Crystal record: Cd5PbS3Se3 (P3m1)

This crystal was modelled from Cd5HgS3Se3 (P3m1; itself made from CdS by substitution) by replacing Hg by Pb.

How was it computed?
The geometry is from r2SCAN (VASP, 450 eV cutoff) under symmetry constraints. Single-point runs followed with the hybrid HSE06@PBE (GPAW). Values from PBEsol (VASP) and the machine-learned potential SevenNet-l3i5 follow a separate relaxation.

Computing times, on virtual CPUs of a shared Intel Xeon server
Method | k-points | One run
r2SCAN (VASP) | 7×7×1 | not given
r2SCAN (GPAW) | 7×7×1 | 5.1 min on 8 CPUs
PBEsol (VASP) | 7×7×1 | not given
r2SCAN+D3(BJ) (VASP) | 7×7×1 | not given
HSE06@PBE (GPAW) | 4×4×1 | 2 min on 4 CPUs
SevenNet-l3i5 | n/a | under 1 s on 1 CPU
One run is the wall time to compute the 12-atom cell from scratch, at fixed geometry with those k-points, plus any analysis of its bands, orbitals and charges, which differs between methods.

A machine-learned potential finds that this structure, once disturbed, distorts and gains at least 16 meV per atom. Spin-orbit coupling is left out of the properties listed below, though the crystal holds Pb. The formation energy's elemental references include the S8 molecule.

Where are the atoms?
The crystal is trigonal (P3m1). Its primitive cell in extended XYZ format, in Å:
12
Lattice="4.2878 0 0 -2.1439 3.7134 0 0 0 21.6359" pbc="T T T"
S 2.144 1.238 2.648
S 2.144 1.238 9.509
S 2.144 1.238 17.415
Se 0 0 6.049
Se 0 0 13.905
Se 0 0 20.811
Cd 0 0 3.364
Cd 2.144 1.238 0.077
Cd 2.144 1.238 6.943
Cd 0 0 18.125
Cd 2.144 1.238 14.852
Pb 0 0 10.797

Pb has 3 S at 2.79 and 1 Se at 3.11 Å.

What does the calculation predict?
Property | r2SCAN | HSE06@PBE | PBEsol | SevenNet-l3i5
Band gap (eV) | 1.34 | 1.69 | 0.90 | n/a
Formation energy (eV/atom) | −0.705 | n/a | −0.525 | −0.583
Volume per atom (Å³) | 28.71 | n/a | 27.99 | 29.61
Harmonic-mean electron mass (m_e) | 0.248 | n/a | 0.199 | n/a
Harmonic-mean hole mass (m_e) | 0.46 | n/a | 0.39 | n/a

In r2SCAN the gap is direct; the valence edge is mainly Se p.

What is known of its stability?
At 0 K, SevenNet-l3i5 finds almost no stiffness against one strain.